Tetragonal WCo3In2 from first principles

WCo3In2 was built from WNi3Zn2 (P4/mmm) by replacing Zn by Mg, then replacing Mg by In, then replacing Ni by Co.

Method
r2SCAN: meta-GGA DFT (our DFT code), gave the structure
HSE06: hybrid DFT (our DFT code), relaxed for itself
PBEsol: plane-wave DFT (our DFT code), relaxed for itself

Computing times, on virtual CPUs of a shared AMD EPYC server
Method | k-points | One run
r2SCAN (our DFT code) | 12×12×4 | 48 s on 1 CPU
PBEsol (our DFT code) | 12×12×4 | 28 s on 1 CPU
LAK (VASP) | 12×12×4 | not given
SCAN+rVV10 (VASP) | 12×12×4 | not given
HSE06 (our DFT code) | 10×10×3 | 31 s on 4 CPUs
RPA@r2SCAN (VASP) | n/a | not given
One run is the wall time to compute the 6-atom cell from scratch, at fixed geometry with those k-points, plus any analysis of its bands, orbitals and charges, which differs between methods. The RPA's time for a cell covers about twenty starts of its program, on the primitive cell and several k-meshes, which count as one run.

The properties listed below are for a state with no moment on Co. HSE06 tends to make a metal's bands too wide and its moments too large, so a GGA is often nearer to measurement. The density of states is a broadened average over interpolated bands, and can be 20% or more from the value at the Fermi level itself.

Structure
The crystal is tetragonal (P4/mmm). Its primitive cell in JSON:
{"lattice_angstrom": [[2.8533, 0.0, 0.0], [0.0, 2.8533, 0.0], [0.0, 0.0, 10.3763]], "species": ["Co", "Co", "Co", "In", "In", "W"], "fractional": [[0.5, 0.5, 0.5], [0.5, 0.5, 0.1539], [0.5, 0.5, 0.8461], [0.0, 0.0, 0.3317], [0.0, 0.0, 0.6683], [0.0, 0.0, 0.0]]}

Properties
Property | r2SCAN | HSE06 | PBEsol
Formation energy (eV/atom) | 0.275 | 0.491 | 0.116
Volume per atom (Å³) | 14.08 | 13.92 | 13.91
Bulk modulus (GPa) | n/a | 179 | 182
Density of states at E_F (states/eV per atom) | 0.84 | 0.44 | 0.89
Shear modulus (GPa) | n/a | 90 | 77
Debye temperature from elasticity (K) | n/a | 382 | 354

It has no band gap in r2SCAN, and the states at the Fermi level are mainly Co d and W d. It has none in HSE06 either. The machine-learned potential PET-OMat-S disagrees on the shear modulus, giving 46 GPa.

Stability
At 0 K, r2SCAN finds no imaginary vibration at the zone centre. In r2SCAN it is unstable against its elements. The RPA's numerical error is about 5 meV per atom in a crystal with a clear gap and 15 in one without, or at times three times that, so it doesn't resolve smaller differences. Its formation energies count from magnetic elements whose own energies can be 0.1 to 0.2 eV per atom off. In RPA@r2SCAN (VASP), at the r2SCAN geometry, this crystal's formation energy from the elements is 0.186 eV/atom.